Relaxed structures: Ga5AlP3As3

Biaxial strain was applied to Ga5AlP3As3 in the (010) plane. Positive strain is tensile. Indices refer to the conventional cell of the ordered crystal (Pm). The atoms and the rest of the lattice relaxed, so that the only stress is the imposed one.

Ga5AlP3As3 (Pm), +1.2% biaxial strain in the (010) plane, relaxed in PBE (VASP):
{"group": "Pm", "cell": {"a": 5.681, "b": 3.956, "c": 12.076, "beta": 90.0}, "sites": [["Al", "1a", 0.0106, 0, 0.0015], ["As", "1a", 0.248, 0, 0.497], ["As", "1b", 0.7491, 0.5, 0.6673], ["As", "1b", 0.7499, 0.5, 0.0024], ["Ga", "1a", 0.0092, 0, 0.6718], ["Ga", "1a", 0.9926, 0, 0.3273], ["Ga", "1b", 0.4922, 0.5, 0.8347], ["Ga", "1b", 0.493, 0.5, 0.171], ["Ga", "1b", 0.5092, 0.5, 0.4938], ["P", "1a", 0.248, 0, 0.1671], ["P", "1a", 0.2493, 0, 0.8364], ["P", "1b", 0.7488, 0.5, 0.3298]]}

Ga5AlP3As3 (Pm), +2.4% biaxial strain in the (010) plane, relaxed in PBE (VASP):
{"group": "Pm", "cell": {"a": 5.748, "b": 3.936, "c": 12.219, "beta": 90.0}, "sites": [["Al", "1a", 0.0116, 0, 0.0015], ["As", "1a", 0.2472, 0, 0.497], ["As", "1b", 0.7482, 0.5, 0.6673], ["As", "1b", 0.7492, 0.5, 0.0024], ["Ga", "1a", 0.0099, 0, 0.6719], ["Ga", "1a", 0.9934, 0, 0.3272], ["Ga", "1b", 0.4931, 0.5, 0.8348], ["Ga", "1b", 0.494, 0.5, 0.1709], ["Ga", "1b", 0.51, 0.5, 0.4938], ["P", "1a", 0.2472, 0, 0.167], ["P", "1a", 0.2484, 0, 0.8365], ["P", "1b", 0.7479, 0.5, 0.3298]]}

Ga5AlP3As3 (Pm), +3.6% biaxial strain in the (010) plane, relaxed in PBE (VASP):
{"group": "Pm", "cell": {"a": 5.816, "b": 3.919, "c": 12.362, "beta": 90.0}, "sites": [["Al", "1a", 0.0124, 0, 0.0015], ["As", "1a", 0.2466, 0, 0.497], ["As", "1b", 0.7474, 0.5, 0.6673], ["As", "1b", 0.7486, 0.5, 0.0025], ["Ga", "1a", 0.0104, 0, 0.672], ["Ga", "1a", 0.9941, 0, 0.3271], ["Ga", "1b", 0.4938, 0.5, 0.8349], ["Ga", "1b", 0.4948, 0.5, 0.1708], ["Ga", "1b", 0.5105, 0.5, 0.4937], ["P", "1a", 0.2465, 0, 0.1669], ["P", "1a", 0.2477, 0, 0.8366], ["P", "1b", 0.7471, 0.5, 0.3297]]}

Ga5AlP3As3 (Pm), +3.6% biaxial strain in the (010) plane, other dimensions held, relaxed in PBE (VASP):
{"group": "Pm", "cell": {"a": 5.816, "b": 3.981, "c": 12.362, "beta": 90.0}, "sites": [["Al", "1a", 0.0116, 0, 0.0015], ["As", "1a", 0.2476, 0, 0.497], ["As", "1b", 0.7484, 0.5, 0.6673], ["As", "1b", 0.75, 0.5, 0.0024], ["Ga", "1a", 0.0093, 0, 0.672], ["Ga", "1a", 0.9933, 0, 0.3271], ["Ga", "1b", 0.4929, 0.5, 0.835], ["Ga", "1b", 0.494, 0.5, 0.1708], ["Ga", "1b", 0.5095, 0.5, 0.4936], ["P", "1a", 0.2473, 0, 0.1668], ["P", "1a", 0.2485, 0, 0.8366], ["P", "1b", 0.7478, 0.5, 0.3297]]}
